Relaxed structures: ZrOs2

Films of ZrOs2 with (10-10) faces were cut to different thicknesses. Each has the bulk's composition, and bare surfaces. The in-plane lattice was held at the bulk's, and all atoms relaxed.

The (10-10) surface of ZrOs2 (P63/mmc), 4.5 Å film, relaxed in r2SCAN (VASP):
12
Lattice="5.1996 0 0 0 8.5821 0 0 0 16.0912" pbc="T T F"
Os 2.6 2.146 6.494
Zr 0 0.518 6.598
Zr 0 3.773 6.598
Os 1.205 6.437 7.444
Os 3.995 6.437 7.444
Os 2.6 0 8.046
Os 2.6 4.291 8.046
Os 1.205 2.146 8.647
Os 3.995 2.146 8.647
Zr 0 4.809 9.493
Zr 0 8.064 9.493
Os 2.6 6.437 9.597

The (10-10) surface of ZrOs2 (P63/mmc), 4.5 Å film, relaxed in PBEsol (Quantum ESPRESSO):
12
Lattice="5.1744 0 0 0 8.5169 0 0 0 16.0912" pbc="T T F"
Os 2.587 2.129 6.518
Zr 0 0.514 6.617
Zr 0 3.745 6.617
Os 1.21 6.388 7.426
Os 3.964 6.388 7.426
Os 2.587 0 8.046
Os 2.587 4.258 8.046
Os 1.21 2.129 8.665
Os 3.964 2.129 8.665
Zr 0 4.772 9.474
Zr 0 8.003 9.474
Os 2.587 6.388 9.573

The (10-10) surface of ZrOs2 (P63/mmc), 9.0 Å film, relaxed in r2SCAN (VASP):
24
Lattice="5.1996 0 0 0 8.5821 0 0 0 20.5744" pbc="T T F"
Os 2.6 2.146 6.492
Zr 0 0.526 6.655
Zr 0 3.765 6.655
Os 1.198 6.437 7.416
Os 4.002 6.437 7.416
Os 2.6 0.016 7.822
Os 2.6 4.276 7.822
Os 1.263 2.146 8.758
Os 3.936 2.146 8.758
Zr 0 4.881 9.6
Os 2.6 6.437 9.613
Zr 0 7.992 9.6
Zr 2.6 0.59 10.974
Os 0 2.146 10.962
Zr 2.6 3.701 10.974
Os 1.336 6.437 11.817
Os 3.863 6.437 11.817
Os 0 4.307 12.753
Os 0 8.567 12.753
Os 1.402 2.146 13.158
Os 3.798 2.146 13.158
Zr 2.6 4.817 13.919
Zr 2.6 8.056 13.919
Os 0 6.437 14.082

The (10-10) surface of ZrOs2 (P63/mmc), 9.0 Å film, relaxed in PBEsol (Quantum ESPRESSO):
24
Lattice="5.1744 0 0 0 8.5169 0 0 0 20.5744" pbc="T T F"
Os 2.587 2.129 6.521
Zr 0 0.514 6.685
Zr 0 3.745 6.685
Os 1.199 6.388 7.416
Os 3.975 6.388 7.416
Os 2.587 0.011 7.86
Os 2.587 4.247 7.86
Os 1.258 2.129 8.767
Os 3.916 2.129 8.767
Zr 0 4.837 9.603
Os 2.587 6.388 9.605
Zr 0 7.939 9.603
Zr 2.587 0.578 10.971
Os 0 2.129 10.969
Zr 2.587 3.68 10.971
Os 1.329 6.388 11.807
Os 3.845 6.388 11.807
Os 0 4.27 12.714
Os 0 8.506 12.714
Os 1.388 2.129 13.159
Os 3.787 2.129 13.159
Zr 2.587 4.772 13.889
Zr 2.587 8.003 13.889
Os 0 6.388 14.053

The (10-10) surface of ZrOs2 (P63/mmc), 13.4 Å film, relaxed in r2SCAN (VASP):
36
Lattice="5.1996 0 0 0 8.5821 0 0 0 25.0575" pbc="T T F"
Os 2.6 2.146 6.515
Zr 0 0.525 6.626
Zr 0 3.766 6.626
Os 1.196 6.437 7.389
Os 4.003 6.437 7.389
Os 2.6 0.013 7.824
Os 2.6 4.278 7.824
Os 1.245 2.146 8.759
Os 3.955 2.146 8.759
Zr 0 4.87 9.572
Os 2.6 6.437 9.582
Zr 0 8.003 9.572
Zr 2.6 0.593 11.007
Os 0 2.146 10.987
Zr 2.6 3.698 11.007
Os 1.354 6.437 11.78
Os 3.846 6.437 11.78
Os 0 0 12.529
Os 0 4.291 12.529
Os 1.354 2.146 13.277
Os 3.846 2.146 13.277
Zr 2.6 4.884 14.051
Os 0 6.437 14.071
Zr 2.6 7.989 14.051
Zr 0 0.579 15.485
Os 2.6 2.146 15.475
Zr 0 3.712 15.485
Os 1.245 6.437 16.299
Os 3.955 6.437 16.299
Os 2.6 4.304 17.234
Os 2.6 8.569 17.234
Os 1.196 2.146 17.669
Os 4.003 2.146 17.669
Zr 0 4.816 18.432
Zr 0 8.057 18.432
Os 2.6 6.437 18.542

The (10-10) surface of ZrOs2 (P63/mmc), 13.4 Å film, relaxed in PBEsol (Quantum ESPRESSO):
36
Lattice="5.1744 0 0 0 8.5169 0 0 0 25.0575" pbc="T T F"
Os 2.587 2.129 6.548
Zr 0 0.517 6.666
Zr 0 3.741 6.666
Os 1.197 6.388 7.403
Os 3.977 6.388 7.403
Os 2.587 0.009 7.877
Os 2.587 4.249 7.877
Os 1.246 2.129 8.78
Os 3.929 2.129 8.78
Zr 0 4.828 9.583
Os 2.587 6.388 9.587
Zr 0 7.948 9.583
Zr 2.587 0.58 11.016
Os 0 2.129 10.994
Zr 2.587 3.679 11.016
Os 1.345 6.388 11.783
Os 3.83 6.388 11.783
Os 0 0 12.529
Os 0 4.258 12.529
Os 1.345 2.129 13.275
Os 3.83 2.129 13.275
Zr 2.587 4.838 14.041
Zr 2.587 7.937 14.041
Os 0 6.388 14.064
Zr 0 0.569 15.474
Os 2.587 2.129 15.47
Zr 0 3.689 15.474
Os 1.246 6.388 16.278
Os 3.929 6.388 16.278
Os 2.587 4.268 17.181
Os 2.587 8.508 17.181
Os 1.197 2.129 17.655
Os 3.977 2.129 17.655
Zr 0 4.776 18.391
Zr 0 8 18.391
Os 2.587 6.388 18.509
